Relaxed structures: BaPtGa2

In BaPtGa2, one Ba atom in 8 was replaced by Sr or Y. All runs used one cell of 32 atoms, in which the atoms and the lattice relaxed.

BaPtGa2 (R-3m), relaxed in r2SCAN:
{"group": "R-3m", "cell": {"a": 4.3, "c": 18.103}, "sites": [["Ba", "3a", 0, 0, 0], ["Ga", "6c", 0, 0, 0.2031], ["Pt", "3b", 0, 0, 0.5]]}

BaPtGa2 (R-3m), relaxed in PBEsol:
{"group": "R-3m", "cell": {"a": 4.277, "c": 17.753}, "sites": [["Ba", "3a", 0, 0, 0], ["Ga", "6c", 0, 0, 0.204], ["Pt", "3b", 0, 0, 0.5]]}

BaPtGa2 (R-3m), relaxed in HSE06:
{"group": "R-3m", "cell": {"a": 4.314, "c": 18.146}, "sites": [["Ba", "3a", 0, 0, 0], ["Ga", "6c", 0, 0, 0.2023], ["Pt", "3b", 0, 0, 0.5]]}

Sr substituting for Ba in BaPtGa2 (R-3m), 1 in 8, relaxed in r2SCAN:
{"group": "R-3m", "cell": {"a": 8.595, "c": 35.942}, "sites": [["Ba", "3b", 0, 0, 0.5], ["Ba", "9d", 0, 0.5, 0.5], ["Ba", "9e", 0, 0.5, 0], ["Ga", "6c", 0, 0, 0.1007], ["Ga", "6c", 0, 0, 0.3989], ["Ga", "18h", 0.002, 0.501, 0.8987], ["Ga", "18h", 0.0025, 0.5013, 0.6028], ["Pt", "6c", 0, 0, 0.2506], ["Pt", "18h", 0.0002, 0.5001, 0.7495], ["Sr", "3a", 0, 0, 0]]}

Sr substituting for Ba in BaPtGa2 (R-3m), 1 in 8, relaxed in PBEsol:
{"group": "R-3m", "cell": {"a": 8.55, "c": 35.266}, "sites": [["Ba", "3b", 0, 0, 0.5], ["Ba", "9d", 0, 0.5, 0.5], ["Ba", "9e", 0, 0.5, 0], ["Ga", "6c", 0, 0, 0.1014], ["Ga", "6c", 0, 0, 0.3981], ["Ga", "18h", 0.0016, 0.5008, 0.8982], ["Ga", "18h", 0.0021, 0.5011, 0.6031], ["Pt", "6c", 0, 0, 0.2506], ["Pt", "18h", 0.0002, 0.5001, 0.7493], ["Sr", "3a", 0, 0, 0]]}

Sr substituting for Ba in BaPtGa2 (R-3m), 1 in 8, relaxed in HSE06:
{"group": "R-3m", "cell": {"a": 8.624, "c": 36.037}, "sites": [["Ba", "3b", 0, 0, 0.5], ["Ba", "9d", 0, 0.5, 0.5], ["Ba", "9e", 0, 0.5, 0], ["Ga", "6c", 0, 0, 0.1002], ["Ga", "6c", 0, 0, 0.3995], ["Ga", "18h", 0.0027, 0.5013, 0.8991], ["Ga", "18h", 0.0027, 0.5014, 0.6024], ["Pt", "6c", 0, 0, 0.2511], ["Pt", "18h", 0.0002, 0.5001, 0.75], ["Sr", "3a", 0, 0, 0]]}

Y substituting for Ba in BaPtGa2 (R-3m), 1 in 8, relaxed in r2SCAN:
{"group": "R-3m", "cell": {"a": 8.58, "c": 35.502}, "sites": [["Ba", "3b", 0, 0, 0.5], ["Ba", "9d", 0, 0.5, 0.5], ["Ba", "9e", 0, 0.5, 0], ["Ga", "6c", 0, 0, 0.1008], ["Ga", "6c", 0, 0, 0.4015], ["Ga", "18h", 0.0096, 0.5048, 0.9001], ["Ga", "18h", 0.0145, 0.5073, 0.6066], ["Pt", "6c", 0, 0, 0.2547], ["Pt", "18h", 0.0011, 0.5006, 0.2491], ["Y", "3a", 0, 0, 0]]}

Y substituting for Ba in BaPtGa2 (R-3m), 1 in 8, relaxed in PBEsol:
{"group": "R-3m", "cell": {"a": 8.534, "c": 34.802}, "sites": [["Ba", "3b", 0, 0, 0.5], ["Ba", "9d", 0, 0.5, 0.5], ["Ba", "9e", 0, 0.5, 0], ["Ga", "6c", 0, 0, 0.1012], ["Ga", "6c", 0, 0, 0.4001], ["Ga", "18h", 0.0082, 0.5041, 0.8994], ["Ga", "18h", 0.0124, 0.5062, 0.607], ["Pt", "6c", 0, 0, 0.2545], ["Pt", "18h", 0.0006, 0.5003, 0.2499], ["Y", "3a", 0, 0, 0]]}

Y substituting for Ba in BaPtGa2 (R-3m), 1 in 8, relaxed in HSE06:
{"group": "R-3m", "cell": {"a": 8.607, "c": 35.567}, "sites": [["Ba", "3b", 0, 0, 0.5], ["Ba", "9d", 0, 0.5, 0.5], ["Ba", "9e", 0, 0.5, 0], ["Ga", "6c", 0, 0, 0.1005], ["Ga", "6c", 0, 0, 0.4028], ["Ga", "18h", 0.0114, 0.5057, 0.9007], ["Ga", "18h", 0.0153, 0.5076, 0.6067], ["Pt", "6c", 0, 0, 0.2553], ["Pt", "18h", 0.0016, 0.5008, 0.2485], ["Y", "3a", 0, 0, 0]]}
